Computed properties of Ga4NAsSb2 (P3m1)

The starting structure is that of GaAs (P6_3mc), with 1/2 of the As replaced by Sb and 1/4 of the As replaced by N in one ordered arrangement.

Structure relaxed by r2SCAN in the program VASP. Relaxed separately: PBEsol (VASP) and the machine-learned potential PET-OMat-S.

Computing times, on virtual CPUs of a shared Intel Xeon server
Method | k-points | One run
r2SCAN (VASP) | 11×11×3 | 4.7 min on 2 CPUs
PBEsol (VASP) | 11×11×3 | 3.2 min on 1 CPU
OFR2 (VASP) | 11×11×3 | 2.4 min on 2 CPUs
HSE06 (VASP) | 12×12×4 | 2.1 h on 16 CPUs
PET-OMat-S | n/a | under 1 s on 1 CPU
One run is the wall time to compute the 8-atom cell from scratch, at fixed geometry with those k-points, plus any analysis of its bands, orbitals and charges, which differs between methods. HSE06 (VASP) takes its exact exchange from every second k-point along each axis.

A machine-learned potential finds that this structure, once disturbed, distorts and gains at least 132 meV per atom. The density of states is a broadened average over interpolated bands, and can be 20% or more from the value at the Fermi level itself.

The crystal is trigonal, P3m1 (No. 156), with a = 3.983 Å, c = 13.283 Å. Its sites are N 1b (1/3, 2/3, 0.9340); Ga 1a (0, 0, 0.5002), 1b (1/3, 2/3, 0.2528), 1a (0, 0, 0.9665), 1b (1/3, 2/3, 0.7885); As 1b (1/3, 2/3, 0.4373); Sb 1a (0, 0, 0.1693), 1a (0, 0, 0.6994).

At 0 K, PET-OMat-S finds it unstable against strain.

Property | Method and value
Formation energy (eV/atom) | r2SCAN gives −0.012, PBEsol gives 0.055, PET-OMat-S gives 0.050
Volume per atom (Å³) | r2SCAN gives 22.81, PBEsol gives 22.56, PET-OMat-S gives 23.74
Density of states at E_F (states/eV per atom) | r2SCAN gives 0.17, PBEsol gives 0.23

It has no band gap in r2SCAN. It has none in HSE06 either.